Crystal record: Ba3SrZn3H14 (P31m)

This crystal was modelled from Sr4Zn3F14 (Cm) by replacing 75% of the Sr by Ba in an ordered pattern, then replacing F by H.

Method
VASP relaxed the cell in r2SCAN, with PBE PAW potentials (H, Zn, Sr_sv, Ba_sv_GW), a 520 eV cutoff, Gaussian smearing of 0.02 eV. That geometry also served for the hybrid HSE06 (VASP).

Computing times, on virtual CPUs of a shared Intel Xeon server
Method | k-points | One run
r2SCAN (VASP) | 4×4×3 | not given
r2SCAN (GPAW) | 4×4×3 | 8 min on 2 CPUs
GLLB-SC (GPAW) | 4×4×3 | 3.5 min on 2 CPUs
HSE12s (VASP) | 2×2×2 | not given
HSE06 (VASP) | 2×2×2 | not given
One run is the wall time to compute the 21-atom cell from scratch, at fixed geometry with those k-points, plus any analysis of its bands, orbitals and charges, which differs between methods.

A machine-learned potential finds that this structure, once disturbed, distorts and gains at least 9 meV per atom.

Structure
The crystal is trigonal (P31m). Its primitive cell in POSCAR format:
Ba3SrZn3H14
1.0
3.5105 -6.0804 0.0006
3.5105 6.0804 0.0006
-0.0012 0 6.6786
H Zn Ba Sr
14 3 3 1
Direct
0.2664 0.2664 0.7175
0.2575 0.2575 0.2523
0.5928 0.5928 0.9611
0.6175 0.6175 0.508
0 0.4071 0.9611
0.4071 0 0.9611
0 0.3824 0.508
0.3824 0 0.508
0 0.7424 0.2523
0.7424 0 0.2523
0 0.7335 0.7175
0.7335 0 0.7175
0.3333 0.6666 0.7038
0.6666 0.3333 0.7038
0.5015 0.5015 0.7293
0 0.4984 0.7293
0.4984 0 0.7293
0 0 0.9783
0.6666 0.3333 0.2697
0.3333 0.6666 0.2697
0 0 0.4897

Properties
Property | r2SCAN | HSE06
Band gap (eV) | 1.45 | 2.01
Formation energy (eV/atom) | −0.347 | n/a
Volume per atom (Å³) | 13.58 | n/a
Harmonic-mean electron mass (m_e) | 0.884 | n/a

In r2SCAN the gap is indirect; the valence edge is mainly H s and Zn d; the conduction edge is mainly Ba d and Sr d. GLLB-SC in the program GPAW disagrees on the band gap, giving 2.80 eV. PBEsol in the program GPAW disagrees on the band gap, giving 0.88 eV.

Stability
At 0 K, the machine-learned potential SevenNet-l3i5 finds it unstable, with imaginary vibration at the zone centre (down to 227i cm⁻¹).